LaYAg2Te4 (P21)

LaYAg2Te4 was derived from YAgSe2 (P212121) by replacing Se by Te, then replacing 50% of the Y by La in an ordered pattern.

Method
The geometry is from HSE06 (our DFT code, 420 eV cutoff) under symmetry constraints. Values from r2SCAN (our DFT code) and the machine-learned potential MACE-MPA-0+D3(BJ) follow a separate relaxation.

Computing times, on virtual CPUs of a shared AMD EPYC server
Method | k-points | One run
HSE06 (our DFT code) | 4×2×1 | 2.2 min on 2 CPUs
r2SCAN (our DFT code) | 6×4×2 | 2.5 min on 2 CPUs
r2SCAN+D3(BJ) (our DFT code) | 6×4×2 | 3.2 min on 6 CPUs
HISS (our DFT code) | 4×2×1 | 2.6 min on 2 CPUs
MACE-MPA-0+D3(BJ) | n/a | under 1 s on 1 CPU
One run is the wall time to compute the 16-atom cell from scratch, at fixed geometry with those k-points, plus any analysis of its bands, orbitals and charges, which differs between methods. Semilocal runs correct the energies, forces and stresses of HSE06 (our DFT code) and HISS (our DFT code) for a coarse k-mesh, and a single run's time leaves them out.

Spin-orbit coupling is left out of the properties listed below, though the crystal holds Te. The HSE06 k-mesh is coarse, which can put its gap about 0.05 eV off.

Structure
data_LaYAg2Te4
_symmetry_space_group_name_H-M 'P21'
_symmetry_Int_Tables_number 4
_cell_length_a 4.709
_cell_length_b 14.872
_cell_length_c 7.219
_cell_angle_alpha 90
_cell_angle_beta 90.41
_cell_angle_gamma 90
loop_
_atom_site_label
_atom_site_fract_x
_atom_site_fract_y
_atom_site_fract_z
Te1 0.4769 0.2204 0.3971
Te2 0.0264 0.2716 0.9187
Te3 0.5259 0.5278 0.0103
Te4 0.0167 0.4801 0.487
La1 0.5286 0.3749 0.7001
Y1 0.9704 0.121 0.2012
Ag1 0.7317 0.368 0.2031
Ag2 0.2524 0.6361 0.2947

Properties
Band gap (eV): HSE06 gives 1.43, r2SCAN gives 1.13
Formation energy (eV/atom): HSE06 gives −1.163, r2SCAN gives −1.133, MACE-MPA-0+D3(BJ) gives −0.937
Volume per atom (Å³): HSE06 gives 31.59, r2SCAN gives 31.62, MACE-MPA-0+D3(BJ) gives 29.84
Bulk modulus (GPa): MACE-MPA-0+D3(BJ) gives 42

In HSE06 the gap is direct. Local-orbital LDA in the program CP2K disagrees on the band gap, giving 0.54 eV. PBEsol in our DFT code disagrees on the band gap, giving 0.70 eV.

Stability
At 0 K, HSE06 finds no imaginary vibration at the zone centre. Its HSE06 energy of mixing from YAgTe2 and LaAgTe2 in the P212121 structure is +4 meV/atom.